Relaxed structures: HgGa2Se4

The amount of Ti in HgGa2Se4 was varied, by putting it in place of one Ga atom (site 1 of 2) in cells of 35 and 14 atoms. In each cell the atoms and the lattice relaxed.

HgGa2Se4 (I-4), relaxed in PBE (GPAW):
{"group": "I-4", "cell": {"a": 5.883, "c": 11.029}, "sites": [["Ga", "2b", 0, 0, 0.5], ["Ga", "2d", 0, 0.5, 0.75], ["Hg", "2a", 0, 0, 0], ["Se", "8g", 0.2251, 0.7616, 0.3609]]}

Ti substituting for Ga (site 1 of 2) in HgGa2Se4 (I-4), 10% Ti, spin-polarized, relaxed in PBE (GPAW):
{"group": "I-4", "cell": {"a": 13.165, "c": 11.097}, "sites": [["Ga", "2b", 0, 0, 0.5], ["Ga", "8g", 0.0999, 0.1982, 0.2499], ["Ga", "8g", 0.1009, 0.7029, 0.004], ["Hg", "2a", 0, 0, 0], ["Hg", "8g", 0.0989, 0.702, 0.4957], ["Se", "8g", 0.0388, 0.3456, 0.8676], ["Se", "8g", 0.0415, 0.8591, 0.638], ["Se", "8g", 0.0587, 0.8431, 0.1421], ["Se", "8g", 0.0612, 0.3565, 0.359], ["Se", "8g", 0.2388, 0.7431, 0.8615], ["Ti", "2d", 0, 0.5, 0.75]]}

Ti substituting for Ga (site 1 of 2) in HgGa2Se4 (I-4), 25% Ti, spin-polarized, relaxed in PBE (GPAW):
14
Lattice="-2.9473 2.949 -5.588 2.9473 -2.949 -5.588 -5.9047 -5.9081 0" pbc="T T T"
Se -4.301 -4.309 -9.676
Se -1.527 -1.609 -9.604
Ti -2.955 -5.906 -8.369
Se -7.239 -4.522 -7.145
Se -1.352 -4.514 -7.108
Se -4.566 -1.391 -7.145
Se 1.347 -1.389 -7.108
Hg -2.954 -2.926 -5.594
Ga -5.857 0.03 -5.585
Ga -0.043 -0.035 -5.585
Hg -2.945 2.921 -5.594
Se -4.556 -4.553 -4.087
Se -1.426 -1.345 -4.016
Ga -0.003 -2.952 -2.794
